Relaxed structures: Hf3ZrO2

In Hf3ZrO2, every Zr atom was replaced by K, Ti or Sn. Each began in the structure of Hf3ZrO2, and the atoms and the lattice relaxed within its symmetry.

Hf3ZrO2 (C2/m), relaxed in PBEsol:
{"group": "C2/m", "cell": {"a": 10.124, "b": 6.308, "c": 7.587, "beta": 131.69}, "sites": [["Hf", "4i", 0.2108, 0, 0.161], ["Hf", "8j", 0.0516, 0.2495, 0.3402], ["O", "2c", 0, 0, 0.5], ["O", "2d", 0, 0.5, 0.5], ["O", "4g", 0, 0.2465, 0], ["Zr", "4i", 0.2103, 0.5, 0.1582]]}

Hf3ZrO2 (C2/m), relaxed in HSEsol:
{"group": "C2/m", "cell": {"a": 10.114, "b": 6.294, "c": 7.591, "beta": 131.66}, "sites": [["Hf", "4i", 0.2099, 0, 0.1601], ["Hf", "8j", 0.0515, 0.2496, 0.3407], ["O", "2c", 0, 0, 0.5], ["O", "2d", 0, 0.5, 0.5], ["O", "4g", 0, 0.2469, 0], ["Zr", "4i", 0.2097, 0.5, 0.1579]]}

Hf3ZrO2 (C2/m), relaxed in HSE06:
{"group": "C2/m", "cell": {"a": 10.197, "b": 6.341, "c": 7.656, "beta": 131.65}, "sites": [["Hf", "4i", 0.21, 0, 0.1598], ["Hf", "8j", 0.0518, 0.2495, 0.3408], ["O", "2c", 0, 0, 0.5], ["O", "2d", 0, 0.5, 0.5], ["O", "4g", 0, 0.247, 0], ["Zr", "4i", 0.2098, 0.5, 0.1578]]}

KHf3O2 (Immm), unstable to distortion according to a learned potential, relaxed in r2SCAN:
{"group": "Immm", "cell": {"a": 7.389, "b": 7.408, "c": 7.716}, "sites": [["Hf", "4i", 0, 0, 0.2287], ["Hf", "8n", 0.1988, 0.2851, 0], ["K", "4j", 0, 0.5, 0.3216], ["O", "2c", 0, 0, 0.5], ["O", "2d", 0, 0.5, 0], ["O", "4e", 0.2006, 0, 0]]}

KHf3O2 (Immm), unstable to distortion according to a learned potential, relaxed in PBEsol:
{"group": "Immm", "cell": {"a": 7.218, "b": 7.348, "c": 7.697}, "sites": [["Hf", "4j", 0, 0.5, 0.2725], ["Hf", "8n", 0.2046, 0.2124, 0.5], ["K", "4i", 0, 0, 0.1804], ["O", "2c", 0, 0, 0.5], ["O", "2d", 0, 0.5, 0], ["O", "4e", 0.2018, 0.5, 0.5]]}

KHf3O2 (Immm), unstable to distortion according to a learned potential, relaxed in HSE06:
{"group": "Immm", "cell": {"a": 7.424, "b": 7.446, "c": 7.718}, "sites": [["Hf", "4i", 0, 0, 0.2286], ["Hf", "8n", 0.2163, 0.3029, 0.5], ["K", "4j", 0, 0.5, 0.1784], ["O", "2b", 0, 0.5, 0.5], ["O", "2c", 0, 0, 0.5], ["O", "4g", 0, 0.1992, 0]]}

Hf3TiO2 (C2/m), relaxed in PBEsol:
{"group": "C2/m", "cell": {"a": 9.935, "b": 6.164, "c": 7.427, "beta": 131.47}, "sites": [["Hf", "4i", 0.0564, 0.5, 0.8473], ["Hf", "8j", 0.213, 0.2485, 0.6621], ["O", "2c", 0, 0, 0.5], ["O", "2d", 0, 0.5, 0.5], ["O", "4g", 0, 0.2398, 0], ["Ti", "4i", 0.0484, 0, 0.8399]]}

Hf3TiO2 (C2/m), relaxed in HSE06:
{"group": "C2/m", "cell": {"a": 9.997, "b": 6.19, "c": 7.508, "beta": 131.55}, "sites": [["Hf", "4i", 0.0571, 0.5, 0.8482], ["Hf", "8j", 0.2125, 0.2483, 0.6612], ["O", "2c", 0, 0, 0.5], ["O", "2d", 0, 0.5, 0.5], ["O", "4g", 0, 0.2395, 0], ["Ti", "4i", 0.0496, 0, 0.8417]]}

Hf3SnO2 (C2/m), relaxed in PBEsol:
{"group": "C2/m", "cell": {"a": 10.099, "b": 6.451, "c": 7.192, "beta": 127.26}, "sites": [["Hf", "4i", 0.224, 0, 0.169], ["Hf", "8j", 0.05, 0.2508, 0.3283], ["O", "2c", 0, 0, 0.5], ["O", "2d", 0, 0.5, 0.5], ["O", "4g", 0, 0.186, 0], ["Sn", "4i", 0.2172, 0.5, 0.1667]]}

Hf3SnO2 (C2/m), relaxed in HSEsol:
{"group": "C2/m", "cell": {"a": 10.064, "b": 6.432, "c": 7.181, "beta": 127.12}, "sites": [["Hf", "4i", 0.2226, 0, 0.1658], ["Hf", "8j", 0.0499, 0.2523, 0.3275], ["O", "2c", 0, 0, 0.5], ["O", "2d", 0, 0.5, 0.5], ["O", "4g", 0, 0.1852, 0], ["Sn", "4i", 0.2187, 0.5, 0.168]]}

Hf3SnO2 (C2/m), relaxed in HSE06:
{"group": "C2/m", "cell": {"a": 10.138, "b": 6.494, "c": 7.237, "beta": 127.0}, "sites": [["Hf", "4i", 0.2218, 0, 0.1649], ["Hf", "8j", 0.0503, 0.2527, 0.3275], ["O", "2c", 0, 0, 0.5], ["O", "2d", 0, 0.5, 0.5], ["O", "4g", 0, 0.185, 0], ["Sn", "4i", 0.2192, 0.5, 0.1678]]}

Hf3TiO2 (C2/m), held on the lattice of Hf3ZrO2, relaxed in r2SCAN:
{"group": "C2/m", "cell": {"a": 10.192, "b": 6.344, "c": 7.645, "beta": 131.59}, "sites": [["Hf", "4i", 0.2083, 0, 0.1537], ["Hf", "8j", 0.0498, 0.2479, 0.3375], ["O", "2c", 0, 0, 0.5], ["O", "2d", 0, 0.5, 0.5], ["O", "4g", 0, 0.2575, 0], ["Ti", "4i", 0.2065, 0.5, 0.1579]]}

Hf3TiO2 (C2/m), held on the lattice of Hf3ZrO2, relaxed in PBEsol:
{"group": "C2/m", "cell": {"a": 10.124, "b": 6.308, "c": 7.587, "beta": 131.69}, "sites": [["Hf", "4i", 0.208, 0, 0.1534], ["Hf", "8j", 0.0495, 0.2481, 0.3376], ["O", "2c", 0, 0, 0.5], ["O", "2d", 0, 0.5, 0.5], ["O", "4g", 0, 0.259, 0], ["Ti", "4i", 0.2058, 0.5, 0.158]]}

Hf3TiO2 (C2/m), held on the lattice of Hf3ZrO2, relaxed in HSE06:
{"group": "C2/m", "cell": {"a": 10.197, "b": 6.341, "c": 7.657, "beta": 131.65}, "sites": [["Hf", "4i", 0.2076, 0, 0.1524], ["Hf", "8j", 0.0501, 0.2478, 0.3385], ["O", "2c", 0, 0, 0.5], ["O", "2d", 0, 0.5, 0.5], ["O", "4g", 0, 0.2594, 0], ["Ti", "4i", 0.205, 0.5, 0.1561]]}
